Relaxed structures: YPdZnGe2

In YPdZnGe2, one Ge atom in 10 was replaced by Al, Si or Sb. All runs used one cell of 25 atoms, in which the atoms and the lattice relaxed.

YPdZnGe2 (I-4m2), relaxed in BEEF-vdW (VASP):
{"group": "I-4m2", "cell": {"a": 4.124, "c": 10.947}, "sites": [["Ge", "4e", 0, 0, 0.388], ["Pd", "2d", 0, 0.5, 0.75], ["Y", "2a", 0, 0, 0], ["Zn", "2c", 0, 0.5, 0.25]]}

YPdZnGe2 (I-4m2), relaxed in r2SCAN+D3(BJ) (our DFT code):
{"group": "I-4m2", "cell": {"a": 4.068, "c": 10.67}, "sites": [["Ge", "4e", 0, 0, 0.387], ["Pd", "2d", 0, 0.5, 0.75], ["Y", "2a", 0, 0, 0], ["Zn", "2c", 0, 0.5, 0.25]]}

Al substituting for Ge in YPdZnGe2 (I-4m2), 1 in 10, relaxed in r2SCAN (our DFT code):
25
Lattice="2.0334 6.1459 5.391 -2.0334 -6.1459 5.391 6.0997 -2.0485 -5.391" pbc="T T T"
Pd 4.04 -2.094 -2.684
Zn 6.101 -0.018 -2.678
Ge 6.09 -2.057 -1.211
Y 4.066 -4.097 0.029
Y 4.057 -0.021 0.012
Ge 6.1 2.049 1.127
Ge 2.032 -6.167 1.227
Ge 2.025 -2.049 1.228
Ge 6.101 -2.027 1.227
Ge 2.042 2.049 1.228
Pd 2.062 -4.11 2.687
Zn -0.045 -2.05 2.685
Zn 4.065 -2.031 2.713
Pd 2.033 0 2.698
Pd 6.126 0.046 2.707
Zn 4.111 2.05 2.685
Al 4.066 -4.097 4.108
Ge 0.04 -4.092 4.182
Ge 4.076 0.009 4.18
Ge 4.026 4.092 4.182
Y -2.024 -6.125 5.403
Y 2.029 -2.029 5.39
Y 2.037 2.03 5.39
Pd -0.029 -2.035 8.078
Zn 2.033 0 8.1

Al substituting for Ge in YPdZnGe2 (I-4m2), 1 in 10, relaxed in PBEsol (our DFT code):
25
Lattice="2.0165 6.0878 5.3674 -2.0165 -6.0878 5.3674 6.0456 -2.028 -5.3674" pbc="T T T"
Pd 4.007 -2.072 -2.674
Zn 6.046 -0.018 -2.667
Ge 6.037 -2.038 -1.204
Y 4.03 -4.057 0.026
Y 4.019 -0.021 0.013
Ge 6.046 2.03 1.124
Ge 2.013 -6.11 1.222
Ge 2.01 -2.029 1.222
Ge 6.047 -2.005 1.222
Ge 2.02 2.03 1.222
Pd 2.031 -4.07 2.669
Zn -0.039 -2.03 2.671
Zn 4.031 -2.009 2.701
Pd 2.015 0 2.687
Pd 6.069 0.045 2.694
Zn 4.07 2.031 2.671
Al 4.03 -4.057 4.092
Ge 0.035 -4.052 4.165
Ge 4.039 0.01 4.163
Ge 3.996 4.052 4.165
Y -2.005 -6.066 5.381
Y 2.007 -2.009 5.369
Y 2.023 2.009 5.369
Pd -0.017 -2.017 8.037
Zn 2.015 0 8.067

Al substituting for Ge in YPdZnGe2 (I-4m2), 1 in 10, relaxed in BEEF-vdW (VASP):
25
Lattice="2.0485 6.1925 5.4904 -2.0485 -6.1925 5.4904 6.144 -2.0637 -5.4904" pbc="T T T"
Pd 4.074 -2.112 -2.738
Zn 6.143 -0.018 -2.71
Ge 6.136 -2.084 -1.217
Y 4.096 -4.128 0.028
Y 4.087 -0.022 0.011
Ge 6.144 2.065 1.128
Ge 2.049 -6.214 1.239
Ge 2.051 -2.064 1.235
Ge 6.142 -2.042 1.239
Ge 2.045 2.065 1.235
Pd 2.077 -4.139 2.738
Zn -0.037 -2.067 2.72
Pd 2.048 0 2.747
Zn 4.133 2.067 2.72
Zn 4.097 -2.046 2.781
Pd 6.166 0.048 2.753
Al 4.096 -4.128 4.199
Ge 0.039 -4.12 4.27
Ge 4.104 0.021 4.273
Ge 4.057 4.12 4.27
Y -2.039 -6.17 5.502
Y 2.043 -2.045 5.492
Y 2.054 2.045 5.492
Pd -0.029 -2.053 8.229
Zn 2.048 0 8.25

Al substituting for Ge in YPdZnGe2 (I-4m2), 1 in 10, relaxed in r2SCAN+D3(BJ) (our DFT code):
25
Lattice="2.0204 6.1036 5.3686 -2.0204 -6.1036 5.3686 6.0586 -2.0337 -5.3686" pbc="T T T"
Pd 4.014 -2.077 -2.673
Zn 6.06 -0.016 -2.668
Ge 6.05 -2.041 -1.202
Y 4.039 -4.068 0.027
Y 4.03 -0.02 0.011
Ge 6.059 2.035 1.121
Ge 2.017 -6.123 1.219
Ge 2.012 -2.034 1.219
Ge 6.061 -2.013 1.219
Ge 2.027 2.035 1.219
Pd 2.046 -4.08 2.675
Zn -0.042 -2.035 2.674
Zn 4.038 -2.017 2.701
Pd 2.02 0 2.687
Pd 6.084 0.044 2.695
Zn 4.081 2.035 2.674
Al 4.039 -4.068 4.095
Ge 0.039 -4.063 4.168
Ge 4.048 0.008 4.167
Ge 4.001 4.063 4.168
Y -2.011 -6.083 5.38
Y 2.015 -2.015 5.368
Y 2.024 2.016 5.368
Pd -0.028 -2.023 8.044
Zn 2.02 0 8.067

Al substituting for Ge in YPdZnGe2 (I-4m2), 1 in 10, relaxed in HSE06 (our DFT code):
25
Lattice="2.0346 6.1497 5.4051 -2.0346 -6.1497 5.4051 6.1005 -2.0488 -5.4051" pbc="T T T"
Pd 4.037 -2.09 -2.689
Zn 6.101 -0.019 -2.694
Ge 6.09 -2.052 -1.208
Y 4.067 -4.099 0.024
Y 4.055 -0.022 0.016
Ge 6.101 2.051 1.128
Ge 2.029 -6.168 1.223
Ge 2.025 -2.049 1.224
Ge 6.104 -2.03 1.223
Ge 2.042 2.049 1.224
Pd 2.065 -4.11 2.689
Zn -0.042 -2.048 2.694
Zn 4.067 -2.03 2.711
Pd 2.034 0 2.707
Pd 6.131 0.042 2.716
Zn 4.109 2.049 2.694
Al 4.067 -4.099 4.127
Ge 0.047 -4.093 4.198
Ge 4.078 0.004 4.197
Ge 4.02 4.093 4.198
Y -2.023 -6.127 5.421
Y 2.028 -2.027 5.409
Y 2.04 2.027 5.409
Pd -0.033 -2.039 8.094
Zn 2.034 0 8.123

Si substituting for Ge in YPdZnGe2 (I-4m2), 1 in 10, relaxed in r2SCAN (our DFT code):
25
Lattice="2.0413 6.1403 5.3378 -2.0413 -6.1403 5.3378 6.1297 -2.0487 -5.3378" pbc="T T T"
Pd 4.07 -2.074 -2.68
Zn 6.135 0.024 -2.639
Ge 6.122 -2.048 -1.214
Y 4.087 -4.095 0.002
Y 4.087 -0.003 -0.005
Ge 6.129 2.045 1.143
Ge 2.05 -6.14 1.218
Ge 2.04 -2.057 1.214
Ge 6.124 -2.05 1.218
Ge 2.046 2.056 1.214
Pd 2.132 -4.101 2.719
Zn 4.081 -2.073 2.699
Zn -0.022 -2.04 2.654
Pd 2.043 -0.001 2.664
Pd 6.146 0.024 2.658
Zn 4.108 2.039 2.654
Ge 0.022 -4.087 4.119
Si 4.087 -4.095 4.123
Ge 4.094 -0.002 4.124
Ge 4.064 4.086 4.119
Y 2.053 -2.044 5.329
Y 6.129 -2.047 5.333
Y 2.033 2.043 5.329
Zn 2.043 -0.001 8.004
Pd -0.087 -2.041 8.056

Si substituting for Ge in YPdZnGe2 (I-4m2), 1 in 10, relaxed in PBEsol (our DFT code):
25
Lattice="2.0212 6.0829 5.3167 -2.0212 -6.0829 5.3167 6.0699 -2.0298 -5.3167" pbc="T T T"
Pd 4.035 -2.053 -2.67
Zn 6.074 0.017 -2.624
Ge 6.064 -2.034 -1.207
Y 4.047 -4.057 0.002
Y 4.048 -0.001 -0.006
Ge 6.069 2.026 1.14
Ge 2.032 -6.083 1.214
Ge 2.025 -2.037 1.208
Ge 6.063 -2.031 1.214
Ge 2.022 2.036 1.208
Zn -0.019 -2.024 2.641
Pd 6.081 0.022 2.647
Zn 4.065 2.023 2.641
Pd 2.099 -4.06 2.702
Zn 4.042 -2.048 2.693
Pd 2.023 -0.001 2.654
Si 4.047 -4.057 4.104
Ge 0.018 -4.049 4.103
Ge 4.052 0.003 4.11
Ge 4.028 4.048 4.103
Y 2.033 -2.027 5.31
Y 6.068 -2.03 5.31
Y 2.013 2.025 5.31
Pd -0.074 -2.024 8.019
Zn 2.023 -0.001 7.973

Si substituting for Ge in YPdZnGe2 (I-4m2), 1 in 10, relaxed in BEEF-vdW (VASP):
25
Lattice="2.0554 6.1803 5.4454 -2.0554 -6.1803 5.4454 6.1711 -2.0617 -5.4454" pbc="T T T"
Pd 4.106 -2.084 -2.738
Zn 6.173 0.02 -2.679
Ge 6.166 -2.071 -1.223
Y 4.115 -4.121 0.002
Y 4.119 0.003 -0.009
Ge 2.067 -6.174 1.23
Ge 2.064 -2.072 1.222
Ge 6.163 -2.069 1.23
Ge 2.05 2.071 1.222
Ge 6.17 2.059 1.15
Zn -0.015 -2.059 2.698
Pd 2.057 0 2.714
Pd 6.179 0.021 2.708
Zn 4.129 2.058 2.698
Pd 2.142 -4.123 2.781
Zn 4.112 -2.082 2.766
Ge 0.015 -4.114 4.215
Si 4.115 -4.121 4.224
Ge 4.119 0.008 4.223
Ge 4.099 4.114 4.215
Y 2.071 -2.062 5.435
Y 6.166 -2.065 5.436
Y 2.042 2.061 5.435
Pd -0.084 -2.059 8.226
Zn 2.057 0 8.163

Si substituting for Ge in YPdZnGe2 (I-4m2), 1 in 10, relaxed in r2SCAN+D3(BJ) (our DFT code):
25
Lattice="2.027 6.0992 5.3147 -2.027 -6.0992 5.3147 6.0876 -2.0353 -5.3147" pbc="T T T"
Pd 4.044 -2.059 -2.669
Zn 6.092 0.02 -2.627
Ge 6.08 -2.036 -1.205
Y 4.059 -4.068 0.002
Y 4.059 -0.003 -0.005
Ge 6.086 2.031 1.136
Ge 2.036 -6.099 1.21
Ge 2.028 -2.043 1.205
Ge 6.082 -2.037 1.21
Ge 2.03 2.042 1.205
Zn -0.02 -2.028 2.643
Pd 6.101 0.023 2.646
Zn 4.078 2.026 2.643
Pd 2.112 -4.072 2.704
Zn 4.054 -2.057 2.688
Pd 2.029 -0.001 2.652
Ge 0.02 -4.06 4.105
Si 4.059 -4.068 4.106
Ge 4.065 -0.001 4.11
Ge 4.038 4.059 4.105
Y 2.039 -2.03 5.307
Y 6.087 -2.034 5.31
Y 2.019 2.029 5.307
Pd -0.081 -2.028 8.019
Zn 2.029 -0.001 7.97

Si substituting for Ge in YPdZnGe2 (I-4m2), 1 in 10, relaxed in HSE06 (our DFT code):
25
Lattice="2.0413 6.1438 5.348 -2.0413 -6.1438 5.348 6.1308 -2.0503 -5.348" pbc="T T T"
Pd 4.073 -2.072 -2.685
Zn 6.134 0.018 -2.647
Ge 6.123 -2.05 -1.21
Y 4.088 -4.098 0.002
Y 4.088 -0.001 -0.005
Ge 6.129 2.046 1.143
Ge 2.05 -6.143 1.215
Ge 2.042 -2.058 1.211
Ge 6.126 -2.053 1.215
Ge 2.044 2.056 1.211
Pd 2.127 -4.102 2.722
Zn 4.083 -2.07 2.701
Zn -0.02 -2.043 2.661
Pd 2.043 -0.001 2.669
Pd 6.145 0.021 2.663
Zn 4.106 2.041 2.661
Ge 0.02 -4.09 4.133
Si 4.088 -4.098 4.136
Ge 4.094 -0.002 4.138
Ge 4.066 4.089 4.133
Y 6.129 -2.051 5.343
Y 2.054 -2.046 5.34
Y 2.032 2.044 5.34
Zn 2.043 -0.001 8.021
Pd -0.082 -2.043 8.07

Sb substituting for Ge in YPdZnGe2 (I-4m2), 1 in 10, relaxed in r2SCAN (our DFT code):
25
Lattice="2.0692 6.2022 5.3856 -2.0692 -6.2022 5.3856 6.2053 -2.0666 -5.3856" pbc="T T T"
Zn 6.225 -0.195 -2.819
Pd 4.187 -2.043 -2.668
Y 4.137 -4.134 0.033
Y 0.017 0.008 0
Y 4.12 -0.007 0
Ge 2.051 -6.217 1.23
Ge 2.032 -2.053 1.217
Ge 2.105 2.054 1.217
Ge 6.206 2.068 1.339
Pd 1.893 -4.132 2.619
Zn 4.117 -1.872 2.566
Zn 0.019 -2.076 2.739
Pd 2.069 0 2.707
Pd 6.155 -0.023 2.718
Zn 4.118 2.076 2.739
Sb 4.137 -4.134 4.07
Ge -0.061 -4.142 4.18
Ge 0.019 -0.03 4.195
Ge 4.118 0.031 4.195
Ge 4.198 4.143 4.18
Y 2.045 -2.059 5.415
Y 2.092 2.059 5.415
Ge 0.017 0.015 6.616
Pd 0.174 -2.07 8.004
Zn 2.069 0 8.106

Sb substituting for Ge in YPdZnGe2 (I-4m2), 1 in 10, relaxed in PBEsol (our DFT code):
25
Lattice="2.0503 6.1416 5.3606 -2.0503 -6.1416 5.3606 6.1497 -2.0468 -5.3606" pbc="T T T"
Zn 6.169 -0.172 -2.814
Pd 4.142 -2.023 -2.656
Y 4.1 -4.094 0.029
Y 0.015 0.009 0.002
Y 4.085 -0.009 0.002
Ge 2.026 -6.154 1.223
Ge 2.006 -2.032 1.213
Ge 2.094 2.032 1.213
Ge 6.15 2.048 1.331
Zn 4.081 -1.874 2.547
Pd 1.891 -4.09 2.612
Zn 0.015 -2.049 2.732
Pd 2.05 0 2.695
Pd 6.108 -0.024 2.705
Zn 4.085 2.049 2.732
Sb 4.1 -4.094 4.058
Ge -0.055 -4.099 4.161
Ge 0.017 -0.017 4.171
Ge 4.083 0.017 4.171
Ge 4.155 4.099 4.161
Y 2.029 -2.04 5.385
Y 2.071 2.04 5.385
Ge 0.023 0.013 6.584
Pd 0.159 -2.052 7.973
Zn 2.05 0 8.073

Sb substituting for Ge in YPdZnGe2 (I-4m2), 1 in 10, relaxed in BEEF-vdW (VASP):
25
Lattice="2.0833 6.2397 5.5044 -2.0833 -6.2397 5.5044 6.2471 -2.079 -5.5044" pbc="T T T"
Zn 6.266 -0.147 -2.911
Pd 4.197 -2.045 -2.725
Y 4.164 -4.159 0.018
Y 0.018 0.013 0.009
Y 4.147 -0.012 0.009
Ge 2.05 -6.252 1.235
Ge 2.028 -2.061 1.226
Ge 2.137 2.061 1.226
Ge 6.248 2.081 1.371
Zn 4.146 -1.932 2.594
Pd 1.94 -4.153 2.675
Zn 0.018 -2.068 2.818
Pd 2.082 0 2.773
Pd 6.215 -0.033 2.779
Zn 4.147 2.068 2.818
Sb 4.164 -4.159 4.205
Ge -0.043 -4.159 4.282
Ge 0.012 0.01 4.29
Ge 4.153 -0.009 4.29
Ge 4.208 4.159 4.282
Y 2.057 -2.068 5.536
Y 2.108 2.068 5.536
Ge 0.032 0.012 6.739
Pd 0.142 -2.086 8.179
Zn 2.082 0 8.3

Sb substituting for Ge in YPdZnGe2 (I-4m2), 1 in 10, relaxed in r2SCAN+D3(BJ) (our DFT code):
25
Lattice="2.0556 6.1597 5.3621 -2.0556 -6.1597 5.3621 6.1637 -2.0522 -5.3621" pbc="T T T"
Zn 6.181 -0.183 -2.808
Pd 4.152 -2.03 -2.656
Y 4.109 -4.106 0.032
Y 0.017 0.009 0.002
Y 4.093 -0.008 0.002
Ge 2.035 -6.175 1.219
Ge 2.018 -2.04 1.21
Ge 2.091 2.04 1.21
Ge 6.164 2.054 1.328
Pd 1.889 -4.105 2.61
Zn 4.092 -1.869 2.554
Zn 0.018 -2.06 2.728
Pd 2.055 0 2.696
Pd 6.121 -0.022 2.706
Zn 4.092 2.061 2.728
Sb 4.109 -4.106 4.059
Ge -0.056 -4.113 4.166
Ge 0.017 -0.025 4.176
Ge 4.093 0.026 4.176
Ge 4.165 4.113 4.166
Y 2.032 -2.044 5.389
Y 2.077 2.045 5.389
Ge 0.019 0.016 6.581
Pd 0.165 -2.054 7.972
Zn 2.055 0 8.071

Sb substituting for Ge in YPdZnGe2 (I-4m2), 1 in 10, relaxed in HSE06 (our DFT code):
25
Lattice="2.07 6.2036 5.393 -2.07 -6.2036 5.393 6.2073 -2.067 -5.393" pbc="T T T"
Zn 6.222 -0.164 -2.812
Pd 4.176 -2.036 -2.673
Y 4.138 -4.135 0.019
Y 0.018 0.012 0.003
Y 4.121 -0.012 0.003
Ge 2.05 -6.215 1.221
Ge 2.042 -2.055 1.209
Ge 2.097 2.055 1.209
Ge 6.208 2.069 1.35
Pd 1.927 -4.131 2.626
Zn 4.124 -1.903 2.581
Zn 0.032 -2.07 2.737
Pd 2.069 0 2.708
Pd 6.169 -0.031 2.72
Zn 4.106 2.07 2.737
Sb 4.138 -4.135 4.112
Ge -0.047 -4.14 4.182
Ge 0.015 -0.02 4.197
Ge 4.123 0.021 4.197
Ge 4.185 4.141 4.182
Y 2.042 -2.057 5.424
Y 2.096 2.058 5.424
Ge 0.018 0.012 6.614
Pd 0.141 -2.073 8.019
Zn 2.069 0 8.114
